Relaxed structures: HfZrN2

Superlattices of HfZrN2 and HfZrC2 were built with (0001) interfaces. Each has n planes of N and then n of C, and n was varied. Each stands free: its atoms and lattice relaxed, so the two kinds of layer share one in-plane lattice. The two pure crystals are given unstrained, in the same structure.

HfZrCN (P-6m2), 4 + 4 superlattice, relaxed in PBE (Quantum ESPRESSO):
{"group": "P-6m2", "cell": {"a": 3.228, "c": 21.996}, "sites": [["C", "2g", 0, 0, 0.0621], ["C", "2g", 0, 0, 0.1903], ["Hf", "1c", "1/3", "2/3", 0], ["Hf", "1d", "1/3", "2/3", 0.5], ["Hf", "2h", "1/3", "2/3", 0.2478], ["N", "2g", 0, 0, 0.3155], ["N", "2g", 0, 0, 0.4393], ["Zr", "2i", "2/3", "1/3", 0.1239], ["Zr", "2i", "2/3", "1/3", 0.3751]]}
